Relaxed structures: Co4SiGe3

Biaxial strain was applied to Co4SiGe3 in the (0001) plane. Positive strain is tensile. Indices refer to the conventional cell of the ordered crystal (R3). On the cubic axes of the simpler crystal in which Si and Ge aren't told apart, (0001) is of the type {111}. The atoms and the rest of the lattice relaxed, so that the only stress is the imposed one.

Co4SiGe3 (R3), +1% biaxial strain in the (0001) plane, relaxed in PBE (Quantum ESPRESSO):
{"group": "R3", "cell": {"a": 6.568, "c": 7.841}, "sites": [["Co", "3a", 0, 0, 0.8688], ["Co", "9b", 0.094, 0.686, 0.0422], ["Ge", "9b", 0.0464, 0.2751, 0.6142], ["Si", "3a", 0, 0, 0.162]]}

Co4SiGe3 (R3), +2% biaxial strain in the (0001) plane, relaxed in PBE (Quantum ESPRESSO):
{"group": "R3", "cell": {"a": 6.633, "c": 7.794}, "sites": [["Co", "3a", 0, 0, 0.87], ["Co", "9b", 0.0925, 0.6842, 0.0413], ["Ge", "9b", 0.047, 0.2755, 0.6143], ["Si", "3a", 0, 0, 0.1631]]}

Co4SiGe3 (R3), +3% biaxial strain in the (0001) plane, relaxed in PBE (Quantum ESPRESSO):
{"group": "R3", "cell": {"a": 6.698, "c": 7.752}, "sites": [["Co", "3a", 0, 0, 0.871], ["Co", "9b", 0.0908, 0.6821, 0.0404], ["Ge", "9b", 0.0478, 0.2759, 0.6145], ["Si", "3a", 0, 0, 0.1643]]}

Co4SiGe3 (R3), +3% biaxial strain in the (0001) plane, other dimensions held, relaxed in PBE (Quantum ESPRESSO):
{"group": "R3", "cell": {"a": 6.698, "c": 7.891}, "sites": [["Co", "3a", 0, 0, 0.8746], ["Co", "9b", 0.0901, 0.6784, 0.0398], ["Ge", "9b", 0.0487, 0.2765, 0.6139], ["Si", "3a", 0, 0, 0.1645]]}
